Relaxed structures: Hf3VC4

In Hf3VC4, every Hf atom was replaced by Ti, Zr, Nb or Ta. Each began in the structure of Hf3VC4, and the atoms and the lattice relaxed within its symmetry.

Hf3VC4 (Pm-3m), relaxed in rev-vdW-DF2 (VASP):
{"group": "Pm-3m", "cell": {"a": 4.532}, "sites": [["C", "1a", 0, 0, 0], ["C", "3c", 0, 0.5, 0.5], ["Hf", "3d", 0, 0, 0.5], ["V", "1b", 0.5, 0.5, 0.5]]}

Ti3VC4 (Pm-3m), relaxed in rev-vdW-DF2 (VASP):
{"group": "Pm-3m", "cell": {"a": 4.274}, "sites": [["C", "1a", 0, 0, 0], ["C", "3c", 0, 0.5, 0.5], ["Ti", "3d", 0, 0, 0.5], ["V", "1b", 0.5, 0.5, 0.5]]}

Zr3VC4 (Pm-3m), relaxed in rev-vdW-DF2 (VASP):
{"group": "Pm-3m", "cell": {"a": 4.583}, "sites": [["C", "1a", 0, 0, 0], ["C", "3c", 0, 0.5, 0.5], ["V", "1b", 0.5, 0.5, 0.5], ["Zr", "3d", 0, 0, 0.5]]}

Nb3VC4 (Pm-3m), relaxed in rev-vdW-DF2 (VASP):
{"group": "Pm-3m", "cell": {"a": 4.428}, "sites": [["C", "1a", 0, 0, 0], ["C", "3c", 0, 0.5, 0.5], ["Nb", "3d", 0, 0, 0.5], ["V", "1b", 0.5, 0.5, 0.5]]}

Ta3VC4 (Pm-3m), relaxed in rev-vdW-DF2 (VASP):
{"group": "Pm-3m", "cell": {"a": 4.407}, "sites": [["C", "1a", 0, 0, 0], ["C", "3c", 0, 0.5, 0.5], ["Ta", "3d", 0, 0, 0.5], ["V", "1b", 0.5, 0.5, 0.5]]}

Ta3VC4 (Pm-3m), held on the lattice of Hf3VC4, spin-polarized, relaxed in PBEsol (GPAW):
{"group": "Pm-3m", "cell": {"a": 4.52}, "sites": [["C", "1a", 0, 0, 0], ["C", "3c", 0, 0.5, 0.5], ["Ta", "3d", 0, 0, 0.5], ["V", "1b", 0.5, 0.5, 0.5]]}

Ta3VC4 (Pm-3m), held on the lattice of Hf3VC4, spin-polarized, relaxed in rev-vdW-DF2 (VASP):
{"group": "Pm-3m", "cell": {"a": 4.532}, "sites": [["C", "1a", 0, 0, 0], ["C", "3c", 0, 0.5, 0.5], ["Ta", "3d", 0, 0, 0.5], ["V", "1b", 0.5, 0.5, 0.5]]}
